Relaxed structures: GeSi3C3Sn

Biaxial strain was applied to GeSi3C3Sn in the (0001) plane. Positive strain is tensile. Indices refer to the conventional cell of the ordered crystal (P3m1). The atoms and the rest of the lattice relaxed, so that the only stress is the imposed one.

GeSi3C3Sn (P3m1), unstable to distortion according to a learned potential, relaxed in rev-vdW-DF2 (VASP):
{"group": "P3m1", "cell": {"a": 3.218, "c": 25.397}, "sites": [["C", "1a", 0, 0, 0.3402], ["C", "1a", 0, 0, 0.5393], ["C", "1a", 0, 0, 0.8732], ["C", "1c", "2/3", "1/3", 0.0005], ["C", "1c", "2/3", "1/3", 0.2414], ["C", "1c", "2/3", "1/3", 0.4396], ["Ge", "1a", 0, 0, 0.1151], ["Ge", "1c", "2/3", "1/3", 0.6626], ["Si", "1a", 0, 0, 0.0188], ["Si", "1a", 0, 0, 0.266], ["Si", "1a", 0, 0, 0.4649], ["Si", "1c", "2/3", "1/3", 0.1671], ["Si", "1c", "2/3", "1/3", 0.3655], ["Si", "1c", "2/3", "1/3", 0.5645], ["Sn", "1a", 0, 0, 0.7838], ["Sn", "1c", "2/3", "1/3", 0.9075]]}

GeSi3C3Sn (P3m1), -1% biaxial strain in the (0001) plane, relaxed in rev-vdW-DF2 (VASP):
{"group": "P3m1", "cell": {"a": 3.186, "c": 25.475}, "sites": [["C", "1a", 0, 0, 0.3407], ["C", "1a", 0, 0, 0.5394], ["C", "1a", 0, 0, 0.8718], ["C", "1c", "2/3", "1/3", 0.2421], ["C", "1c", "2/3", "1/3", 0.4399], ["C", "1c", "2/3", "1/3", 0.9999], ["Ge", "1a", 0, 0, 0.1144], ["Ge", "1c", "2/3", "1/3", 0.6626], ["Si", "1a", 0, 0, 0.0183], ["Si", "1a", 0, 0, 0.2668], ["Si", "1a", 0, 0, 0.4653], ["Si", "1c", "2/3", "1/3", 0.168], ["Si", "1c", "2/3", "1/3", 0.3661], ["Si", "1c", "2/3", "1/3", 0.5648], ["Sn", "1a", 0, 0, 0.7828], ["Sn", "1c", "2/3", "1/3", 0.9071]]}

GeSi3C3Sn (P3m1), +1% biaxial strain in the (0001) plane, relaxed in rev-vdW-DF2 (VASP):
{"group": "P3m1", "cell": {"a": 3.25, "c": 25.356}, "sites": [["C", "1a", 0, 0, 0.34], ["C", "1a", 0, 0, 0.5392], ["C", "1a", 0, 0, 0.8742], ["C", "1c", "2/3", "1/3", 0.0007], ["C", "1c", "2/3", "1/3", 0.2412], ["C", "1c", "2/3", "1/3", 0.4395], ["Ge", "1a", 0, 0, 0.1153], ["Ge", "1c", "2/3", "1/3", 0.6626], ["Si", "1a", 0, 0, 0.0187], ["Si", "1a", 0, 0, 0.2657], ["Si", "1a", 0, 0, 0.4647], ["Si", "1c", "2/3", "1/3", 0.1667], ["Si", "1c", "2/3", "1/3", 0.3652], ["Si", "1c", "2/3", "1/3", 0.5644], ["Sn", "1a", 0, 0, 0.7845], ["Sn", "1c", "2/3", "1/3", 0.9074]]}

GeSi3C3Sn (P3m1), +2% biaxial strain in the (0001) plane, relaxed in rev-vdW-DF2 (VASP):
{"group": "P3m1", "cell": {"a": 3.282, "c": 25.312}, "sites": [["C", "1a", 0, 0, 0.3399], ["C", "1a", 0, 0, 0.5392], ["C", "1a", 0, 0, 0.8751], ["C", "1c", "2/3", "1/3", 0.0008], ["C", "1c", "2/3", "1/3", 0.241], ["C", "1c", "2/3", "1/3", 0.4394], ["Ge", "1a", 0, 0, 0.1154], ["Ge", "1c", "2/3", "1/3", 0.6627], ["Si", "1a", 0, 0, 0.0187], ["Si", "1a", 0, 0, 0.2654], ["Si", "1a", 0, 0, 0.4645], ["Si", "1c", "2/3", "1/3", 0.1663], ["Si", "1c", "2/3", "1/3", 0.365], ["Si", "1c", "2/3", "1/3", 0.5642], ["Sn", "1a", 0, 0, 0.785], ["Sn", "1c", "2/3", "1/3", 0.9074]]}

GeSi3C3Sn (P3m1), +2% biaxial strain in the (0001) plane, other dimensions held, relaxed in rev-vdW-DF2 (VASP):
{"group": "P3m1", "cell": {"a": 3.282, "c": 25.396}, "sites": [["C", "1a", 0, 0, 0.3397], ["C", "1a", 0, 0, 0.5387], ["C", "1a", 0, 0, 0.8755], ["C", "1c", "2/3", "1/3", 0.0011], ["C", "1c", "2/3", "1/3", 0.241], ["C", "1c", "2/3", "1/3", 0.4391], ["Ge", "1a", 0, 0, 0.1157], ["Ge", "1c", "2/3", "1/3", 0.662], ["Si", "1a", 0, 0, 0.019], ["Si", "1a", 0, 0, 0.2654], ["Si", "1a", 0, 0, 0.4642], ["Si", "1c", "2/3", "1/3", 0.1665], ["Si", "1c", "2/3", "1/3", 0.3648], ["Si", "1c", "2/3", "1/3", 0.5637], ["Sn", "1a", 0, 0, 0.7856], ["Sn", "1c", "2/3", "1/3", 0.9079]]}
